Computed properties of MgFeTe2 (P-4m2)

MgFeTe2 was derived from MgMnTe2 (P-4m2) by replacing Mn by Fe.

Method
Structure relaxed by PBEsol in the program VASP. Also run on that structure: PBE (GPAW). Relaxed separately: the machine-learned potential MACE-MPA-0.

Computing times, on virtual CPUs of a shared server
Method | k-points | One run
PBEsol (VASP) | 8×8×6 | not given
PBE (GPAW) | 8×8×6 | 4.9 min on 2 CPUs
r2SCAN (VASP) | 8×8×6 | not given
HSE06 (VASP) | 5×5×3 | not given
MACE-MPA-0 | n/a | under 1 s on 1 CPU
One run is the wall time to compute the 4-atom cell from scratch, at fixed geometry with those k-points, plus any analysis of its bands, orbitals and charges, which differs between methods.

The density of states is a broadened average over interpolated bands, and can be 20% or more from the value at the Fermi level itself. The Fermi velocity is from interpolated bands, which at times puts it 10 to 20% too low. Bulk MgFeTe2 was computed with parallel spins. At its relaxed geometry under PBEsol, the lower of two antiparallel starts ends about 170 meV per magnetic atom lower, so the moment, gap and stability given are not the ground state's.

Structure
The crystal is tetragonal (P-4m2). Its primitive cell in extended XYZ format, in Å:
4
Lattice="4.4025 0 0 0 4.4025 0 0 0 6.2162" pbc="T T T"
Mg 0 0 0
Fe 2.201 2.201 3.108
Te 0 2.201 1.709
Te 2.201 0 4.508

Stability
At 0 K, local-orbital revPBE in the program SIESTA finds no imaginary vibration at the zone centre.

Properties
Formation energy (eV/atom): PBEsol gives −0.146, MACE-MPA-0 gives −0.273
Spin moment per atom (μB): PBEsol gives 0.99, PBE gives 0.99
Volume per atom (Å³): PBEsol gives 30.12, MACE-MPA-0 gives 31.36
Bulk modulus (GPa): MACE-MPA-0 gives 42
Density of states at E_F (states/eV per atom): PBEsol gives 1.57, PBE gives 1.03
Shear modulus (GPa): MACE-MPA-0 gives 14
Debye temperature from elasticity (K): MACE-MPA-0 gives 190
Highest phonon at Γ (cm⁻¹): MACE-MPA-0 gives 246
Mean Fermi velocity (10⁵ m/s): PBEsol gives 0.7, PBE gives 0.7

It has no band gap in PBEsol, and the states at the Fermi level are mainly Fe d.